Relaxed structures: NbSe2

The amount of Zr in NbSe2 was varied, by putting it in place of one Nb atom in cells of 27 and 12 atoms. In each cell the atoms and the lattice relaxed.

NbSe2 (P-3m1), relaxed in r2SCAN+rVV10:
{"group": "P-3m1", "cell": {"a": 3.488, "c": 6.271}, "sites": [["Nb", "1a", 0, 0, 0], ["Se", "2d", "1/3", "2/3", 0.2627]]}

Zr substituting for Nb in NbSe2 (P-3m1), 11.1% Zr, relaxed in r2SCAN+rVV10:
{"group": "R-3m", "cell": {"a": 10.56, "c": 18.77}, "sites": [["Nb", "6c", 0, 0, 0.3329], ["Nb", "18f", 0, 0.3421, 0], ["Se", "18h", 0.103, 0.5515, 0.5807], ["Se", "18h", 0.1104, 0.2208, 0.2437], ["Se", "18h", 0.1105, 0.221, 0.58], ["Zr", "3a", 0, 0, 0]]}

Zr substituting for Nb in NbSe2 (P-3m1), 11.1% Zr, relaxed in rVV10:
{"group": "R-3m", "cell": {"a": 10.663, "c": 18.876}, "sites": [["Nb", "6c", 0, 0, 0.3328], ["Nb", "18f", 0, 0.3435, 0], ["Se", "18h", 0.1031, 0.5515, 0.5797], ["Se", "18h", 0.1103, 0.2205, 0.2418], ["Se", "18h", 0.1105, 0.221, 0.5787], ["Zr", "3a", 0, 0, 0]]}

Zr substituting for Nb in NbSe2 (P-3m1), 25% Zr, relaxed in r2SCAN+rVV10:
{"group": "P-3m1", "cell": {"a": 7.121, "c": 6.229}, "sites": [["Nb", "3e", 0, 0.5, 0], ["Se", "2d", "1/3", "2/3", 0.7405], ["Se", "6i", 0.1703, 0.3406, 0.2627], ["Zr", "1a", 0, 0, 0]]}

Zr substituting for Nb in NbSe2 (P-3m1), 25% Zr, relaxed in rVV10:
{"group": "P-3m1", "cell": {"a": 7.195, "c": 6.256}, "sites": [["Nb", "3e", 0, 0.5, 0], ["Se", "2d", "1/3", "2/3", 0.7363], ["Se", "6i", 0.1701, 0.3402, 0.2668], ["Zr", "1a", 0, 0, 0]]}
